SrPtZn (P-62m)

The starting structure is a calculated one from the Alexandria database (agm002246926).

How was it computed?
Our DFT code relaxed the cell in r2SCAN, with our DFT code's soft PAW datasets, plane waves to 500 eV, Gaussian smearing of 0.1 eV. A copy was also relaxed with PBEsol (our DFT code) and the machine-learned potential PET-OMat-S.

Computing times, on virtual CPUs of a shared AMD EPYC server
Method | k-points | One run
r2SCAN (our DFT code) | 5×5×7 | 50 s on 1 CPU
r2SCAN (GPAW) | 5×5×7 | not given
PBEsol (our DFT code) | 5×5×7 | 26 s on 1 CPU
TASK (VASP) | 5×5×7 | not given
r2SCAN+SOC (our DFT code) | 5×5×7 | 1.7 min on 1 CPU
HSE06 (our DFT code) | 5×5×7 | 64 s on 6 CPUs
PET-OMat-S | n/a | under 1 s on 1 CPU
One run is the wall time to compute the 9-atom cell from scratch, at fixed geometry with those k-points, plus any analysis of its bands, orbitals and charges, which differs between methods.

The density of states is a broadened average over interpolated bands, and can be 20% or more from the value at the Fermi level itself.

Where are the atoms?
The crystal is hexagonal (P-62m). Its primitive cell in extended XYZ format, in Å:
9
Lattice="7.3325 0 0 -3.6663 6.3502 0 0 0 4.2276" pbc="T T T"
Zn 5.638 0 2.114
Zn 0.847 1.467 2.114
Zn -2.819 4.883 2.114
Sr 3.06 0 0
Sr 2.136 3.7 0
Sr -1.53 2.65 0
Pt 0 0 0
Pt 0 4.233 2.114
Pt 3.666 2.117 2.114

What is known of its stability?
At 0 K, PBEsol finds no imaginary vibration at the zone centre.

What does the calculation predict?
Property | Method and value
Formation energy (eV/atom) | r2SCAN gives −0.710, PBEsol gives −0.611, PET-OMat-S gives −0.657
Volume per atom (Å³) | r2SCAN gives 21.87, PBEsol gives 21.17, PET-OMat-S gives 22.57
Bulk modulus (GPa) | PBEsol gives 72, PET-OMat-S gives 59
Density of states at E_F (states/eV per atom) | r2SCAN gives 0.26, PBEsol gives 0.27
Shear modulus (GPa) | PBEsol gives 28, PET-OMat-S gives 20
Debye temperature from elasticity (K) | PBEsol gives 210, PET-OMat-S gives 182
Highest phonon at Γ (cm⁻¹) | PBEsol gives 179, PET-OMat-S gives 167

It has no band gap in r2SCAN. It has none in HSE06 either.